Trigonal ScGaB2O6 from first principles

This crystal was modelled from LuBO3 (R-3c) by replacing 50% of the Lu by Sc in an ordered pattern, then replacing Lu by Ga.

How was it computed?
We optimised the atoms and lattice with plane-wave HSE06 in our DFT code, keeping the symmetry. We then ran G0W0@r2SCAN (VASP) on the result. For comparison we relaxed it with r2SCAN (our DFT code).

Computing times, on virtual CPUs of a shared Intel Xeon server
Method | k-points | One run
HSE06 (our DFT code) | 6×6×6 | 4.3 min on 4 CPUs
r2SCAN (our DFT code) | 6×6×6 | 1.8 min on 1 CPU
r2SCAN (our DFT code, second run) | 6×6×6 | 50 s on 1 CPU
Hartree-Fock (our DFT code) | 3×3×3 | 1.7 min on 1 CPU
G0W0@r2SCAN (VASP) | 4×4×4 | not given
evGW0@r2SCAN (VASP) | 4×4×4 | not given
One run is the wall time to compute the 10-atom cell from scratch, at fixed geometry with those k-points, plus any analysis of its bands, orbitals and charges, which differs between methods.

The G0W0@r2SCAN gap is rough, as its basis and k-mesh aren't fully converged.

What does the calculation predict?
Band gap (eV): HSE06 gives 6.51, G0W0@r2SCAN gives 7.49, r2SCAN gives 5.04
Formation energy (eV/atom): HSE06 gives −2.709, r2SCAN gives −2.812
Volume per atom (Å³): HSE06 gives 9.28, r2SCAN gives 9.28
Harmonic-mean electron mass (m_e): HSE06 gives 1.598, r2SCAN gives 1.890

In HSE06 the gap is indirect. The self-consistent evGW0@r2SCAN in the program VASP gives a band gap of 8.09 eV. Hartree-Fock typically makes a semiconductor's gap 5.9 eV too wide. Hartree-Fock in our DFT code disagrees on the band gap, giving 16.60 eV.

What is known of its stability?
At 0 K, the machine-learned potential PET-OMat-S finds no imaginary vibration in a supercell of 80 atoms.

Where are the atoms?
data_ScGaB2O6
_symmetry_space_group_name_H-M 'R-3'
_symmetry_Int_Tables_number 148
_cell_length_a 4.653
_cell_length_b 4.653
_cell_length_c 14.845
_cell_angle_alpha 90
_cell_angle_beta 90
_cell_angle_gamma 120
loop_
_atom_site_label
_atom_site_fract_x
_atom_site_fract_y
_atom_site_fract_z
B1 0 0 0.2442
O1 0.0126 0.3012 0.2462
Sc1 0 0 0
Ga1 0 0 0.5